Relaxed structures from a DFT study of P on O's site in SiO2 (P3221)

They can include metastable forms and reference structures, such as a clean host or a free molecule. Learned potentials proposed many of the starting structures, and made any amorphous part.

A periodic cell (O47PSi24, charge +5), relaxed in DD-RSH-CAM:
72
Lattice="-4.9196 -8.521 0 -9.8392 0 0 0 0 -10.8317" pbc="T T T"
Si -1.336 -2.136 -10.674
O -4.799 -7.299 -10.418
O -7.333 -6.56 -10.384
Si -6.272 -7.689 -10.089
O -4.717 -1.896 -10.059
O -9.774 -1.894 -9.965
O -9.882 -6.889 -9.915
O -7.187 -2.348 -9.933
O -12.414 -6.042 -9.725
O -2.334 -2.579 -9.54
Si -8.457 -1.966 -9.137
Si -11.08 -6.45 -8.987
Si -3.729 -2.188 -8.878
O -6.401 -8.252 -8.623
O -10.572 -5.167 -8.113
O -8.534 -3.412 -8.102
O -11.344 -7.621 -7.96
O -8.343 -0.88 -8.027
O -3.595 -0.953 -7.892
O -4.171 -3.354 -7.834
P -7.271 -4.35 -7.526
Si -2.414 -0.041 -7.363
Si -9.817 -4.172 -7.239
Si -12.435 -8.374 -7.123
O -8.008 -7.259 -6.733
O -6.425 -3.345 -6.527
O -13.464 -7.438 -6.387
O -8.453 -4.851 -6.44
Si -4.671 -3.628 -6.395
O -10.575 -3.154 -6.393
O -1.585 -0.734 -6.195
O -6.666 -0.728 -6.056
O -4.446 -5.036 -5.846
Si -8.305 -6.351 -5.493
Si -10.917 -1.964 -5.357
Si -6.363 -2.037 -5.317
Si -3.735 -6.358 -5.232
O -4.749 -2.46 -5.158
O -9.676 -6.449 -4.777
O -12.145 -5.916 -4.734
O -7.07 -6.108 -4.577
O -2.266 -2.602 -4.482
O -9.635 -1.641 -4.51
O -4.655 -6.888 -4.064
O -7.194 -2.445 -4.096
Si -10.948 -6.348 -3.779
Si -3.518 -2.547 -3.561
Si -6.073 -6.619 -3.418
Si -8.585 -2.012 -3.363
O -11.182 -7.796 -3.147
O -4.14 -3.833 -2.962
O -6.613 -7.994 -2.794
O -10.759 -5.207 -2.696
O -9.022 -3.3 -2.592
O -3.461 -1.354 -2.524
O -8.305 -0.772 -2.442
O -6.021 -5.493 -2.307
Si -12.083 -8.306 -1.918
Si -2.754 -0.098 -1.817
Si -5.085 -4.347 -1.728
Si -10.01 -4.187 -1.743
O -8.756 -7.584 -1.339
O -12.741 -7.017 -1.284
O -5.916 -3.092 -1.239
O -11.055 -3.143 -1.046
O -6.307 -0.566 -0.82
O -9.173 -5.004 -0.657
O -4.208 -4.907 -0.532
O -1.836 -0.545 -0.369
Si -8.817 -6.472 -0.175
Si -13.457 -6.309 -0.067
Si -6.016 -1.96 -0.138

A periodic cell (O47PSi24, charge +5), relaxed in r2SCAN:
72
Lattice="-4.9196 -8.521 0 -9.8392 0 0 0 0 -10.8317" pbc="T T T"
Si -1.305 -2.12 -10.719
O -7.251 -6.461 -10.403
O -4.729 -7.308 -10.338
O -4.578 -1.876 -10.169
Si -6.246 -7.661 -10.081
O -9.67 -1.884 -10.123
O -9.765 -6.91 -9.84
O -12.317 -5.981 -9.812
O -7.056 -2.37 -9.802
O -2.214 -2.598 -9.492
Si -8.44 -2.01 -9.146
Si -11.055 -6.503 -8.991
Si -3.671 -2.22 -8.907
O -6.412 -8.272 -8.619
O -8.589 -3.5 -8.175
O -11.408 -7.762 -8.082
O -10.641 -5.269 -7.984
O -4.167 -3.441 -7.919
O -8.457 -0.981 -7.948
O -3.617 -1.013 -7.839
P -7.283 -4.369 -7.494
Si -2.453 -0.02 -7.348
Si -9.88 -4.17 -7.217
Si -12.512 -8.401 -7.139
O -8.093 -7.194 -6.813
O -13.549 -7.388 -6.481
O -6.415 -3.28 -6.543
O -10.664 -3.06 -6.477
Si -4.65 -3.601 -6.431
O -8.494 -4.786 -6.346
O -1.63 -0.613 -6.091
O -6.706 -0.642 -5.988
O -4.449 -4.992 -5.792
Si -8.289 -6.341 -5.483
Si -3.718 -6.352 -5.252
Si -6.336 -1.974 -5.281
Si -10.9 -1.902 -5.343
O -4.686 -2.396 -5.178
O -12.071 -5.954 -4.825
O -9.601 -6.545 -4.662
O -6.968 -6.103 -4.656
O -9.522 -1.618 -4.594
O -2.18 -2.593 -4.384
O -4.57 -6.922 -4.021
O -7.093 -2.444 -4.005
Si -10.955 -6.438 -3.765
Si -3.525 -2.547 -3.558
Si -6.034 -6.649 -3.432
Si -8.565 -2.06 -3.36
O -11.248 -7.919 -3.175
O -4.155 -3.87 -2.981
O -6.615 -8.06 -2.873
O -9.063 -3.425 -2.73
O -10.838 -5.318 -2.623
O -3.564 -1.341 -2.496
O -6.059 -5.533 -2.275
O -8.39 -0.868 -2.317
Si -12.162 -8.326 -1.888
Si -10.066 -4.211 -1.769
Si -2.787 -0.074 -1.84
Si -5.136 -4.331 -1.725
O -8.755 -7.487 -1.38
O -12.836 -6.966 -1.378
O -5.991 -3.042 -1.282
O -11.124 -3.103 -1.147
O -6.363 -0.487 -0.71
O -9.21 -4.916 -0.587
O -4.264 -4.84 -0.468
O -1.839 -0.513 -0.377
Si -8.775 -6.405 -0.16
Si -13.451 -6.262 -0.08
Si -5.983 -1.928 -0.123

A periodic cell (O47PSi24, charge +4, atomic moments summing to 0.6 μB), relaxed in r2SCAN:
72
Lattice="-4.9196 -8.521 0 -9.8392 0 0 0 0 -10.8317" pbc="T T T"
Si -1.169 -2.014 -10.75
O -7.195 -6.366 -10.394
O -4.639 -1.68 -10.226
O -12.219 -5.944 -10.057
Si -6.237 -7.586 -9.96
O -4.727 -7.113 -10.012
O -9.677 -1.751 -9.883
O -9.685 -6.756 -9.783
O -2.262 -2.643 -9.768
O -7.082 -2.427 -9.824
Si -11.111 -6.543 -9.078
Si -3.709 -2.35 -9.12
Si -8.398 -2.106 -9.015
O -6.632 -8.217 -8.553
O -4.349 -3.748 -8.504
O -11.539 -7.902 -8.352
O -8.725 -3.738 -8.344
O -10.885 -5.386 -7.916
P -7.516 -4.841 -7.842
O -3.536 -1.425 -7.799
O -8.259 -1.265 -7.681
Si -2.57 -0.234 -7.292
Si -9.991 -4.31 -7.242
Si -12.375 -8.482 -7.102
Si -4.956 -3.917 -7.055
O -8.394 -7.554 -6.677
O -13.448 -7.418 -6.565
O -8.582 -5.039 -6.51
O -10.668 -3.173 -6.451
O -5.792 -2.754 -6.438
O -4.442 -5.032 -6.111
O -1.582 -0.708 -6.125
O -6.454 -0.352 -5.897
Si -8.413 -6.504 -5.477
Si -3.7 -6.318 -5.4
Si -10.854 -1.975 -5.324
Si -5.909 -1.681 -5.178
O -12.102 -5.853 -4.858
O -7.02 -6.222 -4.793
O -9.412 -1.651 -4.734
O -9.646 -6.483 -4.524
O -4.449 -1.525 -4.518
O -4.591 -6.826 -4.17
O -2.052 -2.545 -4.239
O -6.942 -2.333 -4.152
Si -11.054 -6.336 -3.719
Si -6.035 -6.561 -3.534
Si -3.465 -2.325 -3.489
Si -8.421 -2.13 -3.542
O -11.411 -7.784 -3.102
O -4.093 -3.719 -2.997
O -8.926 -3.549 -2.974
O -6.539 -7.927 -2.817
O -10.914 -5.219 -2.564
O -6.077 -5.352 -2.48
O -8.415 -0.997 -2.401
O -3.235 -1.402 -2.162
Si -12.356 -8.337 -1.905
Si -9.937 -4.14 -1.878
Si -5.13 -4.205 -1.841
Si -7.557 -8.517 -1.745
O -13.243 -7.096 -1.399
O -8.693 -7.473 -1.317
O -5.999 -2.939 -1.327
O -10.769 -2.891 -1.216
O -9.101 -4.862 -0.681
O -6.554 -0.414 -0.673
O -4.354 -4.808 -0.545
O -1.668 -0.366 -0.294
Si -8.72 -6.33 -0.163
Si -3.705 -6.211 -0.096
Si -6.059 -1.85 -0.147

A periodic cell (O47PSi24, charge +2, atomic moments summing to 0.5 μB), relaxed in r2SCAN:
72
Lattice="-4.9196 -8.521 0 -9.8392 0 0 0 0 -10.8317" pbc="T T T"
Si -3.676 -6.205 -10.821
Si -1.242 -2.004 -10.679
O -7.202 -6.434 -10.52
O -4.703 -1.792 -10.161
Si -6.278 -7.624 -9.975
O -4.77 -7.118 -10.009
O -9.735 -1.53 -9.954
O -12.254 -5.92 -9.865
O -9.731 -6.798 -9.828
O -7.239 -2.332 -9.821
O -2.31 -2.635 -9.673
Si -11.074 -6.558 -8.971
Si -3.79 -2.437 -9.013
Si -8.575 -2.112 -8.978
O -6.705 -8.269 -8.585
O -9.142 -3.553 -8.484
O -4.396 -3.809 -8.394
O -11.519 -7.957 -8.331
P -7.055 -5.254 -7.852
O -10.734 -5.532 -7.753
O -3.65 -1.401 -7.778
O -8.377 -1.193 -7.678
Si -9.799 -4.346 -7.263
Si -2.585 -0.306 -7.286
Si -12.429 -8.473 -7.097
Si -5.278 -4.12 -7.055
O -13.432 -7.315 -6.586
O -8.367 -5.052 -6.567
O -8.312 -7.649 -6.528
O -5.873 -2.776 -6.435
O -1.525 -0.948 -6.276
O -10.505 -3.465 -6.166
O -4.408 -4.909 -5.965
O -6.545 -0.364 -5.863
Si -8.347 -6.422 -5.507
Si -3.703 -6.241 -5.385
Si -10.837 -2.123 -5.317
Si -5.961 -1.722 -5.216
O -12.103 -5.837 -4.81
O -6.996 -6.202 -4.711
O -9.613 -6.383 -4.573
O -9.481 -1.595 -4.648
O -4.508 -1.549 -4.525
O -4.564 -6.852 -4.155
O -2.098 -2.551 -4.22
O -6.977 -2.31 -4.116
Si -11.001 -6.288 -3.739
Si -5.999 -6.588 -3.497
Si -3.519 -2.327 -3.502
Si -8.439 -2.05 -3.502
O -11.331 -7.725 -3.076
O -4.128 -3.707 -2.942
O -8.938 -3.438 -2.86
O -6.53 -7.949 -2.785
O -10.889 -5.168 -2.581
O -6.021 -5.413 -2.403
O -8.39 -0.88 -2.399
O -3.296 -1.383 -2.189
Si -12.263 -8.292 -1.878
Si -7.608 -8.51 -1.752
Si -5.125 -4.225 -1.769
Si -9.959 -4.102 -1.826
O -8.759 -7.458 -1.378
O -13.098 -7.054 -1.285
O -6.059 -3.021 -1.239
O -10.855 -2.927 -1.125
O -9.119 -4.87 -0.673
O -6.45 -0.451 -0.714
O -4.304 -4.807 -0.491
O -1.772 -0.387 -0.304
Si -8.752 -6.348 -0.181
Si -6.126 -1.896 -0.079
